Relaxed structures: CsRbSnBr3I3

In CsRbSnBr3I3, every Sn atom was replaced by Ti, Ge or Zr. Each began in the structure of CsRbSnBr3I3, and the atoms and the lattice relaxed within its symmetry.

CsRbSnBr3I3 (C2), relaxed in PBEsol (VASP):
{"group": "C2", "cell": {"a": 10.786, "b": 11.642, "c": 7.698, "beta": 133.97}, "sites": [["Br", "2a", 0, 0.2305, 0], ["Br", "4c", 0.2245, 0.5066, 0.9343], ["Cs", "2b", 0, 0.2678, 0.5], ["I", "2a", 0, 0.7563, 0], ["I", "4c", 0.2169, 0.999, 0.5087], ["Rb", "2b", 0, 0.7312, 0.5], ["Sn", "2a", 0, 0.0031, 0]]}

CsRbGeBr3I3 (C2), held on the lattice of CsRbSnBr3I3, relaxed in PBEsol (VASP):
{"group": "C2", "cell": {"a": 10.785, "b": 11.639, "c": 7.698, "beta": 133.95}, "sites": [["Br", "2a", 0, 0.2199, 0], ["Br", "4c", 0.2424, 0.5057, 0.9481], ["Cs", "2b", 0, 0.2669, 0.5], ["Ge", "2a", 0, 0.004, 0], ["I", "2a", 0, 0.7658, 0], ["I", "4c", 0.2139, 0.001, 0.4896], ["Rb", "2b", 0, 0.7298, 0.5]]}
